Relaxed structures: CdAlInTe4

One point defect at a time was put into CdAlInTe4: Cd vacancy; Al-on-In antisite. The perfect cell has 35 atoms. Its lattice was held, and the atoms relaxed.

CdAlInTe4 (I-4), relaxed in r2SCAN (VASP):
{"group": "I-4", "cell": {"a": 6.243, "c": 12.374}, "sites": [["Al", "2b", 0, 0, 0.5], ["Cd", "2a", 0, 0, 0], ["In", "2d", 0, 0.5, 0.75], ["Te", "8g", 0.2129, 0.2566, 0.3692]]}

CdAlInTe4 (I-4), relaxed in RPBE (SIESTA):
{"group": "I-4", "cell": {"a": 6.349, "c": 12.707}, "sites": [["Al", "2b", 0, 0, 0.5], ["Cd", "2a", 0, 0, 0], ["In", "2d", 0, 0.5, 0.75], ["Te", "8g", 0.2108, 0.2564, 0.3702]]}

A neutral Cd vacancy in CdAlInTe4 (I-4), 35-atom cell, spin-polarized, relaxed in r2SCAN (VASP):
{"group": "I-4", "cell": {"a": 13.96, "c": 12.374}, "sites": [["Al", "2b", 0, 0, 0.5], ["Al", "8g", 0.1005, 0.3002, 0.001], ["Cd", "8g", 0.0994, 0.2996, 0.5008], ["In", "2c", 0, 0.5, 0.25], ["In", "8g", 0.1012, 0.8042, 0.7561], ["Te", "8g", 0.0363, 0.639, 0.8692], ["Te", "8g", 0.0411, 0.1516, 0.111], ["Te", "8g", 0.0591, 0.1362, 0.6323], ["Te", "8g", 0.0631, 0.6618, 0.3668], ["Te", "8g", 0.2379, 0.2412, 0.8685]]}

A neutral Cd vacancy in CdAlInTe4 (I-4), 35-atom cell, spin-polarized, relaxed in PBE (VASP) (doubtful):
{"group": "I-4", "cell": {"a": 14.041, "c": 12.503}, "sites": [["Al", "2c", 0, 0.5, 0.25], ["Al", "8g", 0.1006, 0.8004, 0.7505], ["Cd", "8g", 0.0991, 0.7997, 0.2503], ["In", "2a", 0, 0, 0], ["In", "8g", 0.1013, 0.3044, 0.5072], ["Te", "8g", 0.0359, 0.1374, 0.6189], ["Te", "8g", 0.0409, 0.6501, 0.8575], ["Te", "8g", 0.0599, 0.6359, 0.3826], ["Te", "8g", 0.0639, 0.1631, 0.1159], ["Te", "8g", 0.2377, 0.7398, 0.6176]]}

A neutral Al-on-In antisite in CdAlInTe4 (I-4), 35-atom cell, relaxed in r2SCAN (VASP):
{"group": "I-4", "cell": {"a": 13.96, "c": 12.374}, "sites": [["Al", "2b", 0, 0, 0.5], ["Al", "2c", 0, 0.5, 0.25], ["Al", "8g", 0.098, 0.3015, 0.0043], ["Cd", "2a", 0, 0, 0], ["Cd", "8g", 0.0994, 0.3008, 0.4957], ["In", "8g", 0.0988, 0.7985, 0.7497], ["Te", "8g", 0.0369, 0.6391, 0.8712], ["Te", "8g", 0.0402, 0.1623, 0.1328], ["Te", "8g", 0.0604, 0.1381, 0.6285], ["Te", "8g", 0.0605, 0.6509, 0.3612], ["Te", "8g", 0.234, 0.2427, 0.8718]]}

A neutral Al-on-In antisite in CdAlInTe4 (I-4), 35-atom cell, relaxed in PBE (VASP):
{"group": "I-4", "cell": {"a": 14.041, "c": 12.503}, "sites": [["Al", "2b", 0, 0, 0.5], ["Al", "2c", 0, 0.5, 0.25], ["Al", "8g", 0.0978, 0.3017, 0.0045], ["Cd", "2a", 0, 0, 0], ["Cd", "8g", 0.0995, 0.3009, 0.4957], ["In", "8g", 0.0989, 0.7984, 0.7498], ["Te", "8g", 0.0365, 0.6378, 0.8709], ["Te", "8g", 0.0391, 0.1627, 0.1332], ["Te", "8g", 0.0607, 0.6516, 0.3606], ["Te", "8g", 0.0612, 0.1378, 0.6288], ["Te", "8g", 0.2334, 0.2416, 0.8716]]}

A neutral Al-on-In antisite in CdAlInTe4 (I-4), 35-atom cell, relaxed in RPBE (SIESTA):
{"group": "I-4", "cell": {"a": 14.198, "c": 12.707}, "sites": [["Al", "2b", 0, 0, 0.5], ["Al", "2c", 0, 0.5, 0.25], ["Al", "8g", 0.0975, 0.3021, 0.0048], ["Cd", "2a", 0, 0, 0], ["Cd", "8g", 0.0995, 0.301, 0.495], ["In", "8g", 0.0989, 0.7984, 0.7498], ["Te", "8g", 0.0365, 0.6384, 0.8724], ["Te", "8g", 0.0398, 0.163, 0.1318], ["Te", "8g", 0.0602, 0.1376, 0.6271], ["Te", "8g", 0.0609, 0.65, 0.3611], ["Te", "8g", 0.2327, 0.2428, 0.8732]]}
